Computed properties of RhPtZnCd (Pmmm)

RhPtZnCd was derived from RhPtZnIn (Pmmm) by replacing In by Cd.

Structure relaxed by r2SCAN in our DFT code. Relaxed separately: the hybrid HSE06 (our DFT code).

Computing times, on virtual CPUs of a shared AMD EPYC server
Method | k-points | One run
r2SCAN (our DFT code) | 11×9×9 | 48 s on 1 CPU
MS0 (VASP) | 11×9×9 | not given
r2SCAN+D3(BJ)-ATM (our DFT code) | 11×9×9 | 39 s on 1 CPU
HSE06 (our DFT code) | 9×7×7 | 60 s on 2 CPUs
PBEsol+DMFT (w2dynamics) | 12×10×10 | not given
One run is the wall time to compute the 4-atom cell from scratch, at fixed geometry with those k-points, plus any analysis of its bands, orbitals and charges, which differs between methods. DMFT's k-points and times are for primitive cells, which can have fewer atoms, and one run covers its bands and all the iterations of its loop.

The plasma energy is the unscreened one, from the bands' slopes on the Fermi surface, which was sampled on a fine grid of its own, and not on the k-mesh. It is not the plasmon's energy, which is shifted by transitions between bands. Among metals that have been measured, Drude fits to optical data mostly come within 10% of such values for simple and noble metals. They are up to about 40% lower for transition metals and their compounds, and lower still for strongly correlated ones. The mean over directions is a root mean square. Spin-orbit coupling can matter with Pt: in tests on metals with 5d elements, it lowered the plasma energy by 5% typically and 17% at most. The resistivity is only the part that phonons cause in a perfect, ordered crystal, by the Boltzmann equation with harmonic phonons and no thermal expansion. In tests, half of 74 compounds measured 1.1 to 2 times r2SCAN's value, or 1.2 to 2.1 times PBEsol's, in part from their defects. A quarter measured more, carbides often several times as much, and a few about a third less than was computed. Spin-orbit coupling is left out, and can matter with Pt: in tests with Ta, W, Re, Ir and Pt, leaving it out put the resistivity 4 to 36% low. The mean over directions is the inverse of the mean conductivity, and is near a polycrystal's value. HSE06 tends to make a metal's bands too wide and its moments too large, so a GGA is often nearer to measurement.

The crystal is orthorhombic (Pmmm). Its primitive cell in JSON:
{"lattice_angstrom": [[3.2736, 0.0, 0.0], [0.0, 4.3083, 0.0], [0.0, 0.0, 4.3263]], "species": ["Zn", "Rh", "Cd", "Pt"], "fractional": [[0.5, 0.0, 0.5], [0.0, 0.0, 0.0], [0.5, 0.5, 0.0], [0.0, 0.5, 0.5]]}

Property | r2SCAN | HSE06
Formation energy (eV/atom) | −0.343 | −0.444
Volume per atom (Å³) | 15.25 | 15.32
Resistivity from phonons at 300 K (mean over directions), in μΩ cm | 5.23 | n/a
Drude plasma energy (mean over directions), in eV | 5.44 | n/a

It has no band gap in r2SCAN. It has none in HSE06 either. BLYP in the program VASP disagrees on the volume per atom, giving 16.86 Å³. Dynamical mean-field theory (PBEsol+DMFT in w2dynamics; U = 4.5 eV and J = 0.67 eV on Rh d) describes the paramagnet at 600 K. Such results depend on U and J. The paramagnet is a Fermi liquid. It has a mass enhancement of 1.1 and no large unscreened d moment.

At 0 K, r2SCAN finds no imaginary vibration in a supercell of 144 atoms.